Relaxed structures from a DFT study of interstitial Mn in MgO (Fm-3m)

They can include metastable forms and reference structures, such as a clean host or a free molecule. Learned potentials proposed many of the starting structures, and made any amorphous part.

A periodic cell (Mg80MnO80, charge +4, atomic moments summing to 2.9 μB), relaxed in r2SCAN:
161
Lattice="-4.204 8.408 8.408 -8.408 8.408 -4.204 -4.204 -8.408 8.408" pbc="T T T"
Mg -8.451 6.291 -2.154
O -8.397 8.401 -2.165
O -4.211 4.209 -2.091
O -6.263 6.263 -1.982
Mg -8.708 8.7 -0.32
Mn -6.136 6.135 -0.165
O -4.22 2.097 0.001
Mg -2.092 2.089 -0.005
Mg -8.453 4.143 -0.014
Mg -4.123 4.116 -0.006
O -10.501 4.217 0.008
O -6.265 4.318 -0.037
O -8.249 6.27 -0.03
Mg -7.449 7.459 1.149
O -6.27 6.269 1.946
Mg -2.19 -0.006 2.024
O -4.224 -0.003 2.095
O -10.514 2.079 2.099
Mg -8.407 2.061 2.105
O -6.307 2.107 2.079
Mg -4.214 2.089 2.103
O -2.095 2.092 2.107
Mg -10.589 4.119 2.098
O -8.4 4.129 2.096
O -4.219 4.212 2.079
O -10.551 6.286 2.089
Mg -10.566 8.425 2.118
O -10.52 10.517 2.088
Mg -8.429 10.562 2.118
Mg -10.518 12.616 2.093
Mg -6.293 4.142 2.153
O -8.488 8.481 2.173
Mg -8.696 5.978 2.39
Mg -6.3 -2.101 4.189
O -4.223 -2.103 4.205
Mg -2.198 -2.112 4.194
O -10.501 -0.03 4.221
Mg -8.396 -0.005 4.197
O -6.315 -0.005 4.208
Mg -4.241 0.004 4.2
O -2.154 -0.008 4.186
O -12.604 2.107 4.194
Mg -10.504 2.093 4.196
O -8.409 2.079 4.219
Mg -6.308 2.083 4.216
O -4.228 2.111 4.197
Mg -2.185 2.177 4.209
O -10.494 4.205 4.194
O -6.318 4.219 4.199
Mg -4.215 4.207 4.217
O -2.117 4.218 4.193
O -12.606 6.303 4.204
O -8.397 6.286 4.248
O -4.228 6.313 4.197
Mg -12.613 8.415 4.208
O -10.515 8.397 4.209
O -12.606 10.508 4.207
Mg -10.514 10.496 4.191
O -8.403 10.516 4.212
O -10.506 12.623 4.203
O -12.582 14.706 4.222
Mg -8.404 4.12 4.293
Mg -10.576 6.311 4.279
Mg -6.302 6.295 4.305
Mg -8.43 8.422 4.256
O -6.292 8.397 4.251
Mg -8.325 -2.112 6.226
Mg -12.606 2.184 6.23
Mg -10.499 12.524 6.224
Mg -6.297 -4.206 6.31
O -4.217 -4.214 6.303
O -6.31 -2.106 6.327
Mg -4.225 -2.103 6.303
Mg -10.49 0.047 6.256
O -8.418 -0.028 6.327
Mg -6.295 0.004 6.304
O -4.212 -0.001 6.306
O -10.513 2.093 6.327
Mg -8.397 2.095 6.321
O -6.312 2.097 6.316
Mg -4.218 2.107 6.311
O -12.61 4.218 6.295
Mg -10.507 4.219 6.316
O -8.407 4.19 6.329
Mg -6.302 4.194 6.333
O -4.209 4.207 6.306
Mg -12.612 6.307 6.322
O -10.511 6.302 6.317
Mg -8.415 6.299 6.343
O -6.302 6.3 6.33
Mg -4.202 6.296 6.32
O -12.611 8.403 6.306
Mg -10.518 8.395 6.311
O -8.41 8.402 6.311
Mg -6.308 8.404 6.337
Mg -12.608 10.494 6.3
O -10.506 10.505 6.321
Mg -8.406 10.495 6.309
O -12.582 12.625 6.322
O -6.307 -4.193 8.411
Mg -4.199 -4.201 8.4
O -8.522 -2.146 8.373
Mg -6.218 -2.105 8.41
O -10.466 -0.16 8.375
Mg -8.348 0.047 8.399
O -6.315 -0.024 8.409
O -12.605 2.147 8.39
O -8.423 2.091 8.425
Mg -6.286 2.11 8.409
Mg -10.5 2.199 8.404
Mg -12.617 4.237 8.406
O -10.509 4.219 8.412
Mg -8.4 4.221 8.414
O -6.298 4.204 8.423
Mg -4.204 4.193 8.399
Mg -14.701 6.302 8.414
O -12.619 6.305 8.403
Mg -10.513 6.304 8.413
O -8.403 6.304 8.418
Mg -6.311 6.297 8.403
O -14.698 8.403 8.413
Mg -12.61 8.39 8.41
O -10.514 8.385 8.407
Mg -8.422 8.389 8.398
O -6.31 8.403 8.403
Mg -10.508 10.406 8.405
Mg -14.705 10.494 8.407
O -12.584 10.516 8.405
Mg -6.3 -4.202 10.512
O -6.32 -2.107 10.486
O -8.335 -0.009 10.507
Mg -6.271 0.001 10.517
O -10.494 2.144 10.504
O -6.284 2.111 10.515
Mg -8.323 2.186 10.51
O -12.617 4.208 10.507
Mg -10.51 4.237 10.513
O -8.396 4.219 10.517
Mg -6.297 4.21 10.505
O -14.718 6.304 10.492
Mg -12.606 6.304 10.497
O -10.516 6.306 10.513
Mg -8.428 6.304 10.503
O -6.292 6.315 10.533
Mg -14.695 8.4 10.516
O -12.61 8.4 10.512
Mg -10.516 8.39 10.51
Mg -8.353 -2.12 10.563
Mg -10.178 0.291 10.808
Mg -14.705 6.298 12.519
O -8.416 2.088 12.602
Mg -12.609 4.205 12.6
O -10.516 4.215 12.621
Mg -8.423 4.207 12.611
O -12.628 6.301 12.615
Mg -8.325 -0.008 12.699
Mg -10.52 2.173 12.687
O -8.399 -0.009 14.731
O -10.513 2.103 14.731
Mg -8.416 2.089 14.721
Mg -8.405 -0.003 16.794

A periodic cell (Mg39MnO39, charge +3, atomic moments summing to 3.8 μB), relaxed in r2SCAN:
79
Lattice="-6.306 4.204 6.306 -6.306 -6.306 4.204 6.306 4.204 6.306" pbc="T T T"
O -2.092 -2.071 2.134
Mg -2.187 0.036 2.067
O 0.032 0.036 2.351
Mn 1.017 1.019 4.049
Mg -4.234 -4.241 4.108
Mg -0.573 -0.556 4.147
Mg -2.284 -2.276 4.212
O -4.253 -2.175 4.237
Mg -4.268 0.016 4.185
O -2.307 -0.004 4.195
O -4.218 2.144 4.193
Mg -2.197 2.154 4.19
O -0.188 2.33 4.173
Mg 2.618 2.595 4.342
O 0.16 0.17 5.808
Mg -6.417 -4.085 6.243
O 2.141 2.138 6.182
O -6.296 -2.066 6.296
O -2.083 -2.078 6.276
Mg -4.239 -2.004 6.32
Mg -6.293 0.023 6.296
O -4.229 0.038 6.297
Mg -2.205 0.072 6.282
Mg -4.205 2.118 6.288
O -2.111 2.124 6.287
O -6.271 2.156 6.334
Mg -0.04 2.205 6.303
O -4.331 -4.333 6.736
O -2.007 0.055 8.343
Mg -4.076 4.102 8.34
O -8.44 -2.047 8.394
Mg -6.327 -1.989 8.384
O -4.136 -1.926 8.395
Mg -1.934 -1.937 8.368
Mg -8.402 0.008 8.387
O -6.315 0.015 8.395
Mg -4.187 0.06 8.396
Mg -6.268 2.029 8.392
O -4.184 2.098 8.402
Mg -2.062 2.114 8.396
O 0.036 2.09 8.359
Mg 2.101 2.124 8.364
O -2.053 4.211 8.391
Mg 0.026 4.207 8.39
O 2.089 4.194 8.374
Mg 0.044 0.055 8.475
O -10.526 -2.072 10.533
Mg -8.402 -2.094 10.482
O -6.289 -2.073 10.483
O -2.055 -2.085 10.493
Mg -4.198 -2.01 10.525
O -8.485 -0.041 10.549
Mg -6.294 -0.047 10.497
O -4.166 0.007 10.494
Mg -2.091 0.021 10.498
O 0.028 -0.017 10.543
O -6.314 1.916 10.503
Mg -4.147 2.027 10.505
O -2.04 2.082 10.493
Mg 0.01 2.119 10.506
O -3.96 4.038 10.479
Mg -1.971 4.192 10.499
O 0.035 4.206 10.496
Mg 0.076 6.325 10.502
O -1.903 6.369 10.502
Mg -8.297 -0.033 12.623
O -6.264 -0.02 12.599
Mg -4.194 0.01 12.597
O -2.121 0.007 12.598
Mg -6.241 2.009 12.583
O -4.191 2.116 12.588
Mg -2.097 2.133 12.597
Mg -4.1 4.183 12.603
O -2.061 4.248 12.6
Mg -1.996 6.322 12.658
Mg -4.188 2.129 14.68
O -6.244 2.198 14.65
O -4.215 4.248 14.654
Mg -6.28 2.114 16.794

A periodic cell (Mg39MnO39, charge +3, atomic moments summing to 3.8 μB), relaxed in r2SCAN:
79
Lattice="-6.306 4.204 6.306 -6.306 -6.306 4.204 6.306 4.204 6.306" pbc="T T T"
O -2.097 -2.083 2.31
O -0.036 -0.044 2.308
Mn -1.066 -1.059 3.542
O -2.266 0.126 4.121
Mg -4.348 -4.348 4.199
O -4.361 -2.134 4.208
Mg -4.322 0.014 4.181
O -4.242 2.111 4.176
Mg -2.141 2.181 4.178
O 0.013 2.209 4.197
Mg 2.214 2.212 4.176
Mg -2.567 -2.546 4.413
Mg 0.439 0.418 4.423
O -2.117 -2.096 6.233
O -0.009 -0.003 6.246
Mg -4.179 2.083 6.247
O -4.219 -4.216 6.292
Mg -6.337 -4.146 6.301
O -6.35 -2.098 6.303
Mg -4.313 -2.079 6.345
Mg -6.33 -0.039 6.266
O -4.222 -0.006 6.277
Mg -2.135 0.018 6.319
O -6.33 2.098 6.292
O -2.106 2.085 6.263
O 2.108 2.087 6.304
Mg -0.031 2.169 6.348
O -4.272 4.149 6.327
Mg -2.126 4.157 6.3
O -0.015 4.194 6.297
O 4.193 4.174 6.287
Mg -6.099 1.885 8.213
Mg 3.968 4.402 8.207
O -8.441 -2.105 8.397
Mg -6.326 -2.087 8.402
O -4.187 -2.087 8.389
Mg -2.091 -2.087 8.377
Mg -8.415 -0.075 8.423
O -6.31 -0.044 8.396
Mg -4.166 -0.037 8.399
O -2.097 -0.013 8.383
Mg -0.022 -0.004 8.388
O -4.164 2.082 8.386
Mg -2.096 2.091 8.384
O -0.03 2.082 8.394
Mg 2.008 2.092 8.409
Mg -4.134 4.177 8.406
O -2.094 4.173 8.397
Mg -0.028 4.2 8.4
O 2.037 4.192 8.378
O -6.168 1.968 10.43
Mg -4.253 -2.112 10.463
O -8.445 -0.136 10.515
Mg -6.294 -0.091 10.503
O -0.051 -0.068 10.527
O -4.189 -0.024 10.495
Mg -2.108 0.023 10.467
Mg -4.112 2.079 10.503
O -2.094 2.096 10.496
Mg -0.061 2.085 10.5
O -4.074 4.224 10.512
Mg -2.068 4.196 10.507
O -0.035 4.209 10.497
O -2.08 6.329 10.487
Mg -0.009 6.309 10.482
Mg -2.107 6.293 12.547
Mg -8.389 -0.09 12.646
O -6.327 0.014 12.579
Mg -4.26 0.042 12.594
O -2.125 0.028 12.593
Mg -6.305 2.091 12.627
O -4.225 2.123 12.589
Mg -2.12 2.104 12.6
Mg -4.124 4.192 12.68
O -2.09 4.228 12.651
O -6.323 2.111 14.682
Mg -4.228 2.087 14.699
O -4.216 4.205 14.735
Mg -6.344 2.067 16.739

A periodic cell (Mg39MnO39, charge +1, atomic moments summing to 3.8 μB), relaxed in r2SCAN:
79
Lattice="-6.306 4.204 6.306 -6.306 -6.306 4.204 6.306 4.204 6.306" pbc="T T T"
Mg -0.165 -0.075 0.154
O -2.085 -2.097 2.08
Mg -2.119 -0.019 2.114
O -0.014 -0.007 2.134
O -4.19 -2.064 4.205
Mg -2.074 -2.086 4.185
Mg -4.211 -0.035 4.203
O -2.082 -0.022 4.197
Mg 0.036 -0.035 4.204
O -4.225 1.945 4.211
Mg -1.944 1.969 4.224
O 0.046 2.085 4.191
Mg 2.117 2.096 4.197
Mg -4.116 -4.037 4.353
Mg -6.267 -4.219 6.298
O -4.19 -4.173 6.333
O -6.254 -2.116 6.251
Mg -4.192 -2.066 6.32
O -2.113 -2.101 6.285
Mg -6.285 0.022 6.288
O -4.203 0.005 6.303
Mg -2.127 -0.009 6.284
O -0.011 0.014 6.293
O -6.315 2.113 6.298
Mg -4.202 2.116 6.297
O -2.094 2.11 6.279
Mg 0.024 2.139 6.28
O 2.106 2.102 6.278
O 4.164 4.195 6.311
O -4.215 4.225 6.462
Mg -0.165 0.173 8.306
Mg -6.231 -2.088 8.398
O -4.193 -2.095 8.392
Mg -2.15 -2.106 8.394
Mg -8.397 0.01 8.389
O -6.288 0.013 8.382
Mg -4.208 0.019 8.385
O -2.142 0.033 8.379
O 2.092 0.175 8.4
Mg -6.301 2.084 8.408
O -4.203 2.11 8.391
Mg -2.129 2.148 8.375
O -0.016 2.149 8.376
Mg 2.118 2.152 8.377
Mg -4.201 4.216 8.439
O -2.098 4.221 8.4
Mg -0.015 4.211 8.397
O 2.102 4.187 8.384
O -8.197 -2.068 8.45
O 0.087 -0.069 10.407
Mg -4.206 2.096 10.432
O -2.061 2.086 10.445
Mg -8.395 -2.088 10.51
O -6.278 -2.088 10.509
Mg -4.203 -2.123 10.472
O -8.407 0.017 10.505
Mg -6.314 0.002 10.476
O -4.2 -0.017 10.457
Mg -2.103 -0.017 10.459
O -6.313 2.092 10.482
Mg 0.04 2.125 10.45
O -4.188 4.205 10.486
Mg -2.093 4.218 10.483
O -0.006 4.201 10.498
O -2.106 6.297 10.502
Mg -0.008 6.312 10.498
Mg -4.239 -0.13 12.449
O -4.26 2.126 12.4
Mg -1.926 2.123 12.426
O -2.03 -0.04 12.532
Mg -8.385 0.005 12.623
O -6.295 0.001 12.596
Mg -6.324 2.099 12.594
Mg -4.201 4.206 12.589
O -2.092 4.178 12.591
Mg -2.121 6.282 12.591
Mn -3.555 1.53 14.065
O -6.48 2.118 14.712
Mg -4.863 2.759 15.355

A periodic cell (Mg39MnO39, charge +4, net moment 3 μB), relaxed in HSE06:
79
Lattice="-6.306 4.204 6.306 -6.306 -6.306 4.204 6.306 4.204 6.306" pbc="T T T"
O -2.087 -2.119 2.072
Mg -2.141 0 2.116
O 0.024 -0.027 2.107
O -4.141 2.233 4.14
O -4.163 -2.1 4.162
Mg -2.002 -2.056 4.165
Mg -4.202 -0.068 4.166
O -2.103 -0.003 4.163
Mg 0.039 -0.008 4.168
Mg -2.006 2.026 4.162
O 0.024 2.115 4.159
Mg 2.13 2.094 4.185
Mg -3.844 -3.954 4.462
O -4.194 0.007 6.241
Mg -2.152 -0.014 6.206
O 0.015 -0.016 6.206
Mg 0.027 2.162 6.204
Mg -6.294 -4.202 6.301
O -4.163 -4.222 6.32
O -6.28 -2.108 6.286
Mg -4.195 -2.061 6.332
O -2.08 -2.116 6.284
Mg -6.29 -0.025 6.272
O -6.287 2.026 6.279
Mg -4.178 2.056 6.311
O -2.085 2.1 6.26
O 2.103 2.073 6.296
Mg -2.033 4.192 6.316
O 4.178 4.176 6.274
Mg -6.571 3.879 6.549
Mg -0.276 0.27 8.052
O -8.524 -2.155 8.336
O -2.133 -0.012 8.348
Mg -6.212 -2.103 8.366
O -4.181 -2.106 8.383
Mg -2.15 -2.118 8.38
Mg -8.34 0.022 8.365
O -6.293 -0.039 8.376
Mg -4.198 -0.007 8.375
Mg -6.275 2.019 8.436
O -4.198 2.118 8.352
O 0.02 2.13 8.356
Mg -2.14 2.159 8.377
Mg 2.123 2.152 8.366
O -2.101 4.215 8.37
Mg 0.019 4.205 8.374
O 2.109 4.205 8.389
Mg -4.184 4.203 8.45
Mg 0.969 -0.944 9.53
O -10.452 -2.128 10.315
Mg -4.175 2.092 10.412
O -6.294 -2.102 10.451
Mg -4.197 -2.115 10.47
O -8.304 -0.007 10.48
Mg -6.26 -0.02 10.486
O -4.184 0.01 10.475
Mg -2.121 -0.001 10.479
O -6.246 2.091 10.499
O -2.102 2.101 10.465
Mg 0.012 2.124 10.475
O -4.178 4.177 10.503
Mg -2.081 4.191 10.486
O 0.035 4.203 10.472
O -2.065 6.309 10.506
Mg -0.01 6.251 10.487
O -0.071 0.066 10.551
Mg -4.182 -0.075 12.507
Mg -6.323 2.078 12.546
Mg -2.007 2.081 12.499
Mg -4.182 4.22 12.54
O -6.255 -0.001 12.607
O -2.097 -0.011 12.589
O -2.098 4.16 12.591
Mg -2.151 6.222 12.579
Mg -8.311 -0.015 12.661
O -4.144 2.049 12.723
Mn -4.021 1.938 14.528
O -4.144 4.027 14.648
O -6.127 2.066 14.66

A periodic cell (Mg39MnO39, charge +3, net moment 4 μB), relaxed in HSE06:
79
Lattice="-6.306 4.204 6.306 -6.306 -6.306 4.204 6.306 4.204 6.306" pbc="T T T"
Mg -0.287 -0.273 0.255
O -2.1 -2.128 2.07
Mg -2.148 0.005 2.128
O -0.009 -0.021 2.128
O -4.122 2.219 4.118
O -4.166 -2.11 4.15
Mg -2.028 -2.071 4.169
Mg -4.201 -0.044 4.169
O -2.111 0.002 4.171
Mg 0.031 -0.013 4.176
Mg -1.989 2.043 4.176
O 0.038 2.095 4.172
Mg 2.124 2.091 4.188
Mg -3.907 -3.998 4.469
O -4.204 0.024 6.241
Mg -2.162 -0.002 6.218
O -0.004 -0.004 6.231
Mg 0.028 2.145 6.229
Mg -6.281 -4.207 6.302
O -4.168 -4.2 6.343
O -6.256 -2.113 6.256
Mg -4.19 -2.059 6.335
O -2.102 -2.105 6.272
Mg -6.282 -0.01 6.266
O -6.293 2.059 6.282
Mg -4.18 2.103 6.316
O -2.086 2.103 6.273
O 2.106 2.061 6.3
Mg -2.036 4.197 6.316
O 4.147 4.18 6.303
Mg -0.292 0.215 8.114
O -8.313 -2.144 8.388
Mg -6.232 -2.107 8.379
O -4.187 -2.104 8.389
Mg -2.141 -2.114 8.383
Mg -8.313 0.001 8.37
O -6.278 -0.02 8.377
Mg -4.207 0.003 8.38
O -2.166 0.013 8.356
Mg -6.283 2.036 8.44
O -4.208 2.115 8.374
O 0.029 2.104 8.359
Mg 2.124 2.148 8.361
Mg -2.147 2.158 8.379
Mg -4.186 4.205 8.428
O -2.081 4.215 8.385
Mg 0.018 4.21 8.383
O 2.109 4.204 8.396
Mg -4.186 2.09 10.44
O -10.469 -2.091 10.522
O -6.279 -2.104 10.485
Mg -4.206 -2.113 10.473
O -8.33 -0.001 10.494
Mg -6.27 -0.015 10.493
O -4.192 -0.003 10.468
Mg -2.122 -0.004 10.473
O 0 0.008 10.484
O -6.279 2.092 10.491
O -2.07 2.092 10.451
Mg 0.034 2.111 10.457
O -4.178 4.182 10.484
Mg -2.073 4.195 10.476
O 0.044 4.213 10.475
O -2.083 6.298 10.511
Mg -0.015 6.296 10.486
Mg -4.193 -0.062 12.495
O -4.194 2.058 12.534
Mg -1.971 2.087 12.473
Mg -4.187 4.199 12.514
O -6.27 0.005 12.609
O -2.079 0.005 12.576
Mg -6.33 2.088 12.555
O -2.082 4.155 12.578
Mg -2.148 6.223 12.581
Mg -8.327 -0.007 12.661
Mn -3.882 1.939 14.397
O -4.091 3.957 14.596
O -6.356 2.108 14.677
Mg -5.275 3.123 15.764

A periodic cell (Mg39MnO39, charge +2, net moment 3 μB), relaxed in HSE06:
79
Lattice="-6.306 4.204 6.306 -6.306 -6.306 4.204 6.306 4.204 6.306" pbc="T T T"
O -2.095 -2.115 2.078
Mg -2.036 -0.076 2.057
O 0.029 0 2.072
Mg -4.695 -0.471 4.085
Mg -4.21 -4.244 4.179
O -4.251 -2.263 4.173
Mg -2.064 -2.175 4.184
O -1.874 -0.203 4.178
Mg 0.098 -0.024 4.181
Mn -3.153 1.055 4.177
Mg 2.163 2.119 4.181
O 0.184 2.153 4.183
Mg -1.61 2.583 4.271
O -4.101 0.112 5.937
O -2.08 2.126 6.173
Mg -6.236 -4.237 6.297
O -4.181 -4.213 6.279
Mg -4.164 -2.154 6.259
O -6.304 -2.095 6.279
O -2.099 -2.107 6.277
Mg -6.373 0.046 6.263
Mg -2.015 -0.046 6.298
O 0.031 0.02 6.286
O -6.332 2.114 6.283
Mg 0.079 2.1 6.319
O 2.124 2.126 6.301
Mg -4.267 2.191 6.298
O -8.507 -4.303 6.62
O -4.152 -2.022 8.342
O -6.229 0.049 8.337
O -4.18 2.099 8.349
Mg -0.077 4.219 8.344
Mg -2.101 -2.085 8.374
O -8.357 -1.929 8.387
Mg -6.145 -1.946 8.364
Mg -4.164 0.05 8.418
O -2.114 0.031 8.351
Mg -0.006 0 8.381
Mg -8.399 0.053 8.38
Mg 2.119 2.038 8.36
Mg -6.285 2.111 8.389
Mg -2.11 2.113 8.356
O -0.013 2.108 8.402
Mg -4.194 4.21 8.38
O -2.122 4.193 8.361
O 2.084 4.193 8.491
O -10.513 -2.076 10.481
O -6.289 -2.095 10.465
Mg -4.193 -2.1 10.509
O -2.123 -2.087 10.517
Mg -0.018 -2.099 10.477
Mg -8.421 -2.027 10.506
O -8.387 0.005 10.483
Mg -6.297 0.012 10.485
O -4.189 -0.019 10.515
Mg -2.14 -0.038 10.451
O -0.074 -0.037 10.528
O -2.151 2.034 10.523
Mg -0.159 1.957 10.502
O -6.253 2.066 10.482
Mg -4.203 2.098 10.492
O -4.182 4.196 10.481
Mg -2.16 4.199 10.481
O -0.182 4.166 10.479
O -2.121 6.326 10.487
Mg -0.095 6.343 10.482
O 1.878 6.522 10.483
Mg -8.41 0.007 12.586
O -6.334 -0.007 12.58
Mg -4.288 0.059 12.568
Mg -6.304 2.108 12.586
O -4.203 2.119 12.589
Mg -2.139 2.165 12.607
Mg -4.199 4.209 12.586
O -2.122 4.225 12.587
Mg -2.109 6.312 12.587
O -6.356 2.15 14.69
Mg -4.239 2.187 14.682
O -4.221 4.211 14.689

A periodic cell (Mg39MnO39, charge +1, net moment 4 μB), relaxed in HSE06:
79
Lattice="-6.306 4.204 6.306 -6.306 -6.306 4.204 6.306 4.204 6.306" pbc="T T T"
Mg -2.004 -0.079 2.016
O -2.089 -2.116 2.089
O 0.039 -0.002 2.078
Mn -3.146 1.059 3.929
Mg -4.211 -4.237 4.199
O -4.241 -2.244 4.209
Mg -2.064 -2.164 4.203
O -1.861 -0.211 4.2
Mg 0.092 -0.018 4.199
Mg 2.156 2.11 4.207
O 0.165 2.151 4.204
Mg -4.648 -0.435 4.333
Mg -1.643 2.548 4.344
Mg -6.269 -4.222 6.293
O -4.185 -4.216 6.304
Mg -4.174 -2.164 6.338
O -6.302 -2.098 6.298
O -2.101 -2.108 6.302
Mg -6.374 0.03 6.339
O -4.234 -0.024 6.269
Mg -2.065 -0.014 6.284
O 0.029 0.023 6.305
O -6.325 2.108 6.303
Mg -4.228 2.137 6.28
O -2.053 2.147 6.274
O 2.129 2.114 6.321
Mg 2.121 4.207 6.313
Mg 0.082 2.101 6.357
O -4.158 -2.069 8.405
Mg -2.094 -2.076 8.398
Mg -6.163 -1.967 8.395
O -8.356 -1.95 8.406
Mg -8.405 0.044 8.405
O -6.272 0.038 8.398
Mg -4.168 0.035 8.385
O -2.102 0.027 8.378
Mg -0.007 0.003 8.394
Mg -6.275 2.107 8.405
O -4.183 2.111 8.369
Mg -2.103 2.113 8.382
O 0.004 2.11 8.424
Mg 2.12 2.08 8.404
Mg -4.191 4.208 8.391
O -2.106 4.209 8.396
Mg -0.027 4.218 8.391
O 2.099 4.206 8.445
O -10.499 -2.082 10.5
O -6.289 -2.096 10.492
O -2.1 -2.104 10.503
Mg -8.41 -2.03 10.548
O -8.396 0.008 10.509
Mg -6.3 0.011 10.495
O -4.198 -0.007 10.497
Mg -2.124 -0.024 10.504
O -0.03 -0.031 10.509
Mg -0.13 1.974 10.501
O -6.247 2.068 10.501
Mg -4.194 2.104 10.485
O -2.135 2.072 10.504
O -4.182 4.202 10.499
Mg -2.143 4.197 10.499
O -0.152 4.167 10.512
O -2.112 6.318 10.504
Mg -0.078 6.339 10.497
O 1.874 6.532 10.504
Mg -4.288 0.088 12.524
Mg -8.405 0.007 12.609
O -6.328 0.001 12.59
O -2.093 0.002 12.645
Mg -6.311 2.123 12.602
O -4.201 2.128 12.593
Mg -2.118 2.13 12.6
Mg -4.194 4.21 12.609
O -2.118 4.216 12.608
Mg -2.103 6.303 12.598
O -6.348 2.151 14.699
Mg -4.226 2.18 14.698
O -4.209 4.217 14.707
Mg -6.296 2.1 16.785

A periodic cell (Mg39MnO39, net moment 3 μB), relaxed in HSE06:
79
Lattice="-6.306 4.204 6.306 -6.306 -6.306 4.204 6.306 4.204 6.306" pbc="T T T"
Mg -2.043 -0.063 2.002
O -2.089 -2.13 2.068
O 0.04 -0.005 2.06
Mn -3.08 1.127 3.906
O -1.873 -0.231 4.104
Mg -4.224 -4.231 4.198
O -4.239 -2.225 4.219
Mg -2.07 -2.16 4.192
Mg 0.07 -0.007 4.186
Mg 2.144 2.104 4.205
O 0.152 2.153 4.217
Mg -4.585 -0.375 4.336
Mg -1.637 2.557 4.6
Mg -2.111 0.046 6.232
Mg -4.168 2.092 6.226
Mg -6.318 -4.225 6.306
O -4.198 -4.217 6.304
Mg -4.187 -2.161 6.339
O -6.311 -2.112 6.302
O -2.106 -2.095 6.295
O -4.291 -0.081 6.343
Mg -6.37 0.018 6.337
O 0.016 0.025 6.296
O -6.313 2.102 6.287
O 2.134 2.09 6.311
Mg 2.113 4.199 6.298
Mg 0.115 2.1 6.422
O -1.942 2.256 6.486
O -4.166 -2.087 8.411
Mg -2.099 -2.067 8.388
O -8.354 -1.959 8.418
Mg -6.179 -1.978 8.381
Mg -8.408 0.034 8.399
O -6.292 0.036 8.404
Mg -4.18 0.031 8.39
O -2.108 0.022 8.38
Mg -0.016 -0.001 8.393
Mg -6.273 2.109 8.391
O -4.185 2.111 8.373
Mg -2.093 2.122 8.438
Mg 2.126 2.079 8.412
O 2.041 4.144 8.36
Mg -4.199 4.201 8.39
Mg -0.019 4.213 8.399
O -2.108 4.25 8.441
O 0.031 2.094 8.463
O 1.855 6.522 10.407
O -10.489 -2.092 10.49
O -6.293 -2.083 10.478
O -2.099 -2.119 10.482
O -8.409 0.019 10.513
Mg -6.301 0.013 10.49
O -4.208 -0.005 10.477
Mg -2.117 -0.025 10.482
O -0.013 -0.035 10.494
Mg -0.102 1.987 10.517
O -6.252 2.069 10.496
Mg -4.198 2.103 10.485
O -2.129 2.088 10.497
O -4.189 4.202 10.496
Mg -2.135 4.199 10.51
O -0.127 4.164 10.521
O -2.113 6.322 10.504
Mg -0.076 6.335 10.485
Mg -8.409 -1.993 10.612
Mg -4.273 0.049 12.511
O -2.086 0.008 12.51
Mg -8.413 0.024 12.619
O -6.344 0.005 12.571
Mg -6.314 2.125 12.595
O -4.203 2.131 12.576
Mg -2.116 2.079 12.612
Mg -4.193 4.199 12.601
O -2.116 4.203 12.603
Mg -2.099 6.299 12.593
O -6.349 2.15 14.691
Mg -4.213 2.16 14.685
O -4.207 4.208 14.701
Mg -6.289 2.092 16.779

A periodic cell (Mg39MnO39, charge -1, net moment 2 μB), relaxed in HSE06:
79
Lattice="-6.306 4.204 6.306 -6.306 -6.306 4.204 6.306 4.204 6.306" pbc="T T T"
O -2.094 -2.141 2.108
Mg -2.005 -0.084 2.064
O 0.075 -0.067 2.102
Mg -4.192 -4.238 4.157
O -4.201 -2.135 4.233
Mg -2.115 -2.109 4.203
Mg 0.021 -0.009 4.2
Mg 2.14 2.103 4.217
Mg -4.25 -0.078 4.29
O -2.045 -0.048 4.257
O 0.121 2.106 4.255
O -4.455 1.941 4.506
Mg -1.775 2.21 4.518
Mg -6.201 -4.24 6.278
O -4.178 -4.211 6.294
O -6.282 -2.13 6.313
Mg -4.2 -2.125 6.319
O -2.133 -2.096 6.323
Mg -6.337 -0.03 6.306
Mg -2.126 0.012 6.328
O -0.05 0.072 6.322
O 2.127 2.086 6.319
Mg -6.284 4.181 6.286
O -4.186 4.186 6.309
O 0.028 4.199 6.34
O 4.208 4.157 6.272
O -4.207 -0.061 6.365
O -6.37 2.082 6.358
Mg -4.234 2.081 6.382
O -2.061 2.114 6.418
Mg 0.082 2.114 6.405
Mg -2.1 4.225 6.362
Mg 2.125 4.21 6.362
Mg -6.241 -2.083 8.403
O -4.185 -2.123 8.422
Mg -2.107 -2.119 8.421
Mg -8.425 -0.033 8.377
O -6.309 -0.006 8.378
Mg -4.199 -0.02 8.388
O -2.093 -0.02 8.414
Mg 0.03 -0.025 8.412
Mg -6.312 2.074 8.399
O -4.187 2.099 8.394
Mg -2.067 2.087 8.438
O 0.015 2.078 8.444
Mg 2.123 2.067 8.441
O 2.103 4.061 8.421
Mg -4.181 4.208 8.383
O -2.094 4.195 8.423
Mg 0.042 4.21 8.441
O -8.273 -2.045 8.531
Mn 3.015 5.93 9.312
Mg -6.418 -0.029 10.402
O -4.272 0.014 10.367
Mg -4.203 2.22 10.393
O -4.187 4.255 10.448
O -8.441 0.004 10.506
Mg -2.094 -0.036 10.479
O 0.072 -0.03 10.451
O -6.338 2.073 10.473
O -2.12 2.071 10.504
Mg -0.01 2.056 10.529
O -0.047 4.145 10.521
Mg -2.102 4.174 10.525
O -2.106 6.286 10.514
Mg -0.049 6.281 10.517
Mg -4.648 0.481 12.174
O -1.769 -0.167 12.385
O -4.439 2.362 12.392
Mg -8.439 -0.003 12.614
O -6.455 0.021 12.553
Mg -2.157 1.925 12.647
Mg -6.434 2.234 12.612
Mg -4.204 4.248 12.6
O -2.114 4.166 12.607
Mg -2.103 6.279 12.619
Mg -4.167 1.931 14.644
O -6.321 2.086 14.692
O -4.188 4.177 14.691
